Relaxed structures: MnSb

In MnSb, every Sb atom was replaced by P, As or Bi. Each began in the structure of MnSb, and the atoms and the lattice relaxed within its symmetry.

MnSb (P63/mmc), spin-polarized, relaxed in PBE (GPAW):
{"group": "P6_3/mmc", "cell": {"a": 4.076, "c": 5.585}, "sites": [["Mn", "2a", 0, 0, 0], ["Sb", "2c", "1/3", "2/3", 0.25]]}

MnSb (P63/mmc), spin-polarized, relaxed in AM05 (VASP):
{"group": "P6_3/mmc", "cell": {"a": 3.976, "c": 5.465}, "sites": [["Mn", "2a", 0, 0, 0], ["Sb", "2c", "1/3", "2/3", 0.25]]}

MnP (P63/mmc), spin-polarized, unstable to distortion according to a learned potential, relaxed in PBE (GPAW):
{"group": "P6_3/mmc", "cell": {"a": 3.371, "c": 5.302}, "sites": [["Mn", "2a", 0, 0, 0], ["P", "2c", "1/3", "2/3", 0.25]]}

MnP (P63/mmc), spin-polarized, unstable to distortion according to a learned potential, relaxed in AM05 (VASP) (doubtful):
{"group": "P6_3/mmc", "cell": {"a": 3.162, "c": 5.435}, "sites": [["Mn", "2a", 0, 0, 0], ["P", "2c", "1/3", "2/3", 0.25]]}

MnAs (P63/mmc), spin-polarized, unstable to distortion according to a learned potential, relaxed in AM05 (VASP):
{"group": "P6_3/mmc", "cell": {"a": 3.558, "c": 5.343}, "sites": [["As", "2c", "1/3", "2/3", 0.25], ["Mn", "2a", 0, 0, 0]]}

MnBi (P63/mmc), spin-polarized, relaxed in PBE (GPAW):
{"group": "P6_3/mmc", "cell": {"a": 4.306, "c": 5.731}, "sites": [["Bi", "2c", "1/3", "2/3", 0.25], ["Mn", "2a", 0, 0, 0]]}

MnAs (P63/mmc), held on the lattice of MnSb, spin-polarized, relaxed in PBE (GPAW):
{"group": "P6_3/mmc", "cell": {"a": 4.076, "c": 5.585}, "sites": [["As", "2c", "1/3", "2/3", 0.25], ["Mn", "2a", 0, 0, 0]]}

MnAs (P63/mmc), held on the lattice of MnSb, spin-polarized, relaxed in AM05 (VASP):
{"group": "P6_3/mmc", "cell": {"a": 3.976, "c": 5.464}, "sites": [["As", "2c", "1/3", "2/3", 0.25], ["Mn", "2a", 0, 0, 0]]}
